Relaxed structures: Mg4SeTe3

Biaxial strain was applied to Mg4SeTe3 in the (0001) plane. Positive strain is tensile. The atoms and the rest of the lattice relaxed, so that the only stress is the imposed one.

Mg4SeTe3 (P3m1), -1% biaxial strain in the (0001) plane, relaxed in PBE (VASP):
{"group": "P3m1", "cell": {"a": 4.474, "c": 14.804}, "sites": [["Mg", "1b", "1/3", "2/3", 0.5148], ["Mg", "1b", "1/3", "2/3", 0.9957], ["Mg", "1c", "2/3", "1/3", 0.2549], ["Mg", "1c", "2/3", "1/3", 0.7365], ["Se", "1b", "1/3", "2/3", 0.6897], ["Te", "1b", "1/3", "2/3", 0.1861], ["Te", "1c", "2/3", "1/3", 0.4453], ["Te", "1c", "2/3", "1/3", 0.927]]}

Mg4SeTe3 (P3m1), -0.5% biaxial strain in the (0001) plane, relaxed in PBE (VASP):
{"group": "P3m1", "cell": {"a": 4.497, "c": 14.742}, "sites": [["Mg", "1b", "1/3", "2/3", 0.5144], ["Mg", "1b", "1/3", "2/3", 0.9952], ["Mg", "1c", "2/3", "1/3", 0.2545], ["Mg", "1c", "2/3", "1/3", 0.736], ["Se", "1b", "1/3", "2/3", 0.6901], ["Te", "1b", "1/3", "2/3", 0.1866], ["Te", "1c", "2/3", "1/3", 0.4458], ["Te", "1c", "2/3", "1/3", 0.9274]]}

Mg4SeTe3 (P3m1), +0.5% biaxial strain in the (0001) plane, relaxed in PBE (VASP):
{"group": "P3m1", "cell": {"a": 4.542, "c": 14.617}, "sites": [["Mg", "1b", "1/3", "2/3", 0.5138], ["Mg", "1b", "1/3", "2/3", 0.9942], ["Mg", "1c", "2/3", "1/3", 0.2536], ["Mg", "1c", "2/3", "1/3", 0.735], ["Se", "1b", "1/3", "2/3", 0.6909], ["Te", "1b", "1/3", "2/3", 0.1875], ["Te", "1c", "2/3", "1/3", 0.4468], ["Te", "1c", "2/3", "1/3", 0.9282]]}

Mg4SeTe3 (P3m1), +1% biaxial strain in the (0001) plane, relaxed in PBE (VASP):
{"group": "P3m1", "cell": {"a": 4.564, "c": 14.553}, "sites": [["Mg", "1b", "1/3", "2/3", 0.5134], ["Mg", "1b", "1/3", "2/3", 0.9936], ["Mg", "1c", "2/3", "1/3", 0.2531], ["Mg", "1c", "2/3", "1/3", 0.7345], ["Se", "1b", "1/3", "2/3", 0.6913], ["Te", "1b", "1/3", "2/3", 0.1879], ["Te", "1c", "2/3", "1/3", 0.4474], ["Te", "1c", "2/3", "1/3", 0.9287]]}

Mg4SeTe3 (P3m1), +1% biaxial strain in the (0001) plane, other dimensions held, relaxed in PBE (VASP):
{"group": "P3m1", "cell": {"a": 4.564, "c": 14.68}, "sites": [["Mg", "1b", "1/3", "2/3", 0.5136], ["Mg", "1b", "1/3", "2/3", 0.9942], ["Mg", "1c", "2/3", "1/3", 0.2535], ["Mg", "1c", "2/3", "1/3", 0.7352], ["Se", "1b", "1/3", "2/3", 0.6907], ["Te", "1b", "1/3", "2/3", 0.1876], ["Te", "1c", "2/3", "1/3", 0.4468], ["Te", "1c", "2/3", "1/3", 0.9284]]}
